Relaxed structures: Pd5Ag2Cu2Sn3

A uniaxial stress strained Pd5Ag2Cu2Sn3 along [001]. Positive strain is tensile. Indices refer to the conventional cell of the ordered crystal (Imm2). The atoms and the rest of the lattice relaxed, so that the only stress is the imposed one.

Pd5Ag2Cu2Sn3 (Imm2), relaxed in r2SCAN:
{"group": "Imm2", "cell": {"a": 3.992, "b": 11.952, "c": 8.201}, "sites": [["Ag", "2a", 0, 0, 0.4987], ["Ag", "2b", 0, 0.5, 0.7596], ["Cu", "4d", 0, 0.1608, 0.2565], ["Pd", "2b", 0, 0.5, 0.2313], ["Pd", "4d", 0, 0.184, 0.7494], ["Pd", "4d", 0, 0.3467, 0.5012], ["Sn", "2a", 0, 0, 0.962], ["Sn", "4d", 0, 0.318, 0.0171]]}

Pd5Ag2Cu2Sn3 (Imm2), relaxed in PBEsol:
{"group": "Imm2", "cell": {"a": 3.956, "b": 11.815, "c": 8.172}, "sites": [["Ag", "2a", 0, 0, 0.4993], ["Ag", "2b", 0, 0.5, 0.7584], ["Cu", "4d", 0, 0.1605, 0.2554], ["Pd", "2b", 0, 0.5, 0.2331], ["Pd", "4d", 0, 0.183, 0.7497], ["Pd", "4d", 0, 0.345, 0.5003], ["Sn", "2a", 0, 0, 0.966], ["Sn", "4d", 0, 0.3194, 0.0162]]}

Pd5Ag2Cu2Sn3 (Imm2), -2.4% uniaxial strain along [001], relaxed in r2SCAN:
{"group": "Imm2", "cell": {"a": 4.015, "b": 12.126, "c": 8.005}, "sites": [["Ag", "2a", 0, 0, 0.4984], ["Ag", "2b", 0, 0.5, 0.7589], ["Cu", "4d", 0, 0.1633, 0.2569], ["Pd", "2b", 0, 0.5, 0.2332], ["Pd", "4d", 0, 0.1809, 0.7479], ["Pd", "4d", 0, 0.3452, 0.5019], ["Sn", "2a", 0, 0, 0.9678], ["Sn", "4d", 0, 0.3191, 0.0141]]}

Pd5Ag2Cu2Sn3 (Imm2), -2.4% uniaxial strain along [001], relaxed in PBEsol:
{"group": "Imm2", "cell": {"a": 3.978, "b": 11.991, "c": 7.976}, "sites": [["Ag", "2a", 0, 0, 0.758], ["Ag", "2b", 0, 0.5, 0.499], ["Cu", "4d", 0, 0.3372, 0.2558], ["Pd", "2a", 0, 0, 0.2347], ["Pd", "4d", 0, 0.1561, 0.501], ["Pd", "4d", 0, 0.3198, 0.7484], ["Sn", "2b", 0, 0.5, 0.971], ["Sn", "4d", 0, 0.1797, 0.0134]]}

Pd5Ag2Cu2Sn3 (Imm2), -1.2% uniaxial strain along [001], relaxed in r2SCAN:
{"group": "Imm2", "cell": {"a": 4.0, "b": 12.042, "c": 8.104}, "sites": [["Ag", "2a", 0, 0, 0.2409], ["Ag", "2b", 0, 0.5, 0.5015], ["Cu", "4d", 0, 0.3378, 0.7433], ["Pd", "2a", 0, 0, 0.7676], ["Pd", "4d", 0, 0.1541, 0.4985], ["Pd", "4d", 0, 0.3177, 0.2513], ["Sn", "2b", 0, 0.5, 0.0348], ["Sn", "4d", 0, 0.1814, 0.9845]]}

Pd5Ag2Cu2Sn3 (Imm2), -1.2% uniaxial strain along [001], relaxed in PBEsol:
{"group": "Imm2", "cell": {"a": 3.963, "b": 11.91, "c": 8.074}, "sites": [["Ag", "2a", 0, 0, 0.4991], ["Ag", "2b", 0, 0.5, 0.7581], ["Cu", "4d", 0, 0.1618, 0.2556], ["Pd", "2b", 0, 0.5, 0.234], ["Pd", "4d", 0, 0.1816, 0.7491], ["Pd", "4d", 0, 0.3445, 0.5007], ["Sn", "2a", 0, 0, 0.9687], ["Sn", "4d", 0, 0.3199, 0.0146]]}

Pd5Ag2Cu2Sn3 (Imm2), +1.2% uniaxial strain along [001], relaxed in r2SCAN:
{"group": "Imm2", "cell": {"a": 3.98, "b": 11.872, "c": 8.3}, "sites": [["Ag", "2a", 0, 0, 0.4987], ["Ag", "2b", 0, 0.5, 0.7599], ["Cu", "4d", 0, 0.1596, 0.2562], ["Pd", "2b", 0, 0.5, 0.2304], ["Pd", "4d", 0, 0.1854, 0.7502], ["Pd", "4d", 0, 0.3474, 0.5012], ["Sn", "2a", 0, 0, 0.9589], ["Sn", "4d", 0, 0.3174, 0.0186]]}

Pd5Ag2Cu2Sn3 (Imm2), +1.2% uniaxial strain along [001], relaxed in PBEsol:
{"group": "Imm2", "cell": {"a": 3.948, "b": 11.731, "c": 8.27}, "sites": [["Ag", "2a", 0, 0, 0.5008], ["Ag", "2b", 0, 0.5, 0.2413], ["Cu", "4d", 0, 0.1595, 0.7447], ["Pd", "2b", 0, 0.5, 0.7678], ["Pd", "4d", 0, 0.1844, 0.2496], ["Pd", "4d", 0, 0.3456, 0.4999], ["Sn", "2a", 0, 0, 0.0368], ["Sn", "4d", 0, 0.3189, 0.9824]]}

Pd5Ag2Cu2Sn3 (Imm2), +2.4% uniaxial strain along [001], relaxed in r2SCAN:
{"group": "Imm2", "cell": {"a": 3.969, "b": 11.804, "c": 8.399}, "sites": [["Ag", "2a", 0, 0, 0.5015], ["Ag", "2b", 0, 0.5, 0.2397], ["Cu", "4d", 0, 0.1585, 0.744], ["Pd", "2b", 0, 0.5, 0.7707], ["Pd", "4d", 0, 0.1868, 0.2491], ["Pd", "4d", 0, 0.3481, 0.4986], ["Sn", "2a", 0, 0, 0.0447], ["Sn", "4d", 0, 0.3168, 0.98]]}

Pd5Ag2Cu2Sn3 (Imm2), +2.4% uniaxial strain along [001], relaxed in PBEsol:
{"group": "Imm2", "cell": {"a": 3.946, "b": 11.643, "c": 8.368}, "sites": [["Ag", "2a", 0, 0, 0.5009], ["Ag", "2b", 0, 0.5, 0.2407], ["Cu", "4d", 0, 0.1582, 0.7451], ["Pd", "2b", 0, 0.5, 0.7689], ["Pd", "4d", 0, 0.1859, 0.2488], ["Pd", "4d", 0, 0.3462, 0.5], ["Sn", "2a", 0, 0, 0.0402], ["Sn", "4d", 0, 0.3183, 0.9807]]}

Pd5Ag2Cu2Sn3 (Imm2), +2.4% uniaxial strain along [001], other dimensions held, relaxed in r2SCAN:
{"group": "Imm2", "cell": {"a": 3.992, "b": 11.95, "c": 8.399}, "sites": [["Ag", "2a", 0, 0, 0.2392], ["Ag", "2b", 0, 0.5, 0.5018], ["Cu", "4d", 0, 0.3416, 0.7439], ["Pd", "2a", 0, 0, 0.7716], ["Pd", "4d", 0, 0.1509, 0.4981], ["Pd", "4d", 0, 0.3127, 0.249], ["Sn", "2b", 0, 0.5, 0.0471], ["Sn", "4d", 0, 0.184, 0.9791]]}

Pd5Ag2Cu2Sn3 (Imm2), +2.4% uniaxial strain along [001], other dimensions held, relaxed in PBEsol:
{"group": "Imm2", "cell": {"a": 3.956, "b": 11.815, "c": 8.368}, "sites": [["Ag", "2a", 0, 0, 0.5012], ["Ag", "2b", 0, 0.5, 0.2409], ["Cu", "4d", 0, 0.1586, 0.7446], ["Pd", "2b", 0, 0.5, 0.7693], ["Pd", "4d", 0, 0.1859, 0.249], ["Pd", "4d", 0, 0.3469, 0.4992], ["Sn", "2a", 0, 0, 0.042], ["Sn", "4d", 0, 0.3178, 0.9805]]}
